Monoclinic MoPt2S4Te2 from first principles

This crystal was built from VPt2S4Te2 (C2/m; itself made from PtS2 by substitution) by replacing V by Zr, then replacing Zr by Mo.

The geometry is from r2SCAN (VASP, 450 eV cutoff) under symmetry constraints. Single-point runs followed with the hybrid HSE06 (VASP). Values from PBEsol (VASP) follow a separate relaxation.

Computing times, on virtual CPUs of a shared Intel Xeon server
Method | k-points | One run
r2SCAN (VASP) | 9×5×9 | 4 min on 12 CPUs
PBEsol (VASP) | 9×5×9 | 4.2 min on 6 CPUs
TASK (VASP) | 9×5×9 | 6.3 min on 6 CPUs
HSE06 (VASP) | 5×3×5 | 19 min on 16 CPUs
One run is the wall time to compute the 9-atom cell from scratch, at fixed geometry with those k-points, plus any analysis of its bands, orbitals and charges, which differs between methods.

A machine-learned potential finds that this structure, once disturbed, distorts and gains at least 62 meV per atom. Spin-orbit coupling is left out of the properties listed below, though the crystal holds Pt and Te. The formation energy's elemental references include the S8 molecule. The density of states is a broadened average over interpolated bands, and can be 20% or more from the value at the Fermi level itself. The spins were started parallel, and another order may lie lower.

data_MoPt2S4Te2
_symmetry_space_group_name_H-M 'C2/m'
_symmetry_Int_Tables_number 12
_cell_length_a 19.239
_cell_length_b 3.522
_cell_length_c 6.262
_cell_angle_alpha 90
_cell_angle_beta 96.11
_cell_angle_gamma 90
loop_
_atom_site_label
_atom_site_fract_x
_atom_site_fract_y
_atom_site_fract_z
S1 0.3897 0 0.1713
S2 0.7372 0 0.2096
Mo1 0 0.5 0
Te1 0.0696 0 0.2919
Pt1 0.172 0 0.0266

At 0 K, the machine-learned potential PET-OMat-S finds a vibration that is very soft or unstable.

Band gap (eV): r2SCAN gives 0.03, HSE06 gives 0.60, PBEsol gives 0.00
Formation energy (eV/atom): r2SCAN gives −0.357, PBEsol gives −0.280
Spin moment per atom (μB): r2SCAN gives 0.22, HSE06 gives 0.22, PBEsol gives 0.13
Volume per atom (Å³): r2SCAN gives 23.44, PBEsol gives 21.20
Density of states at E_F (states/eV per atom): PBEsol gives 0.32

The r2SCAN gap is so narrow that the bands may be crossed or inverted.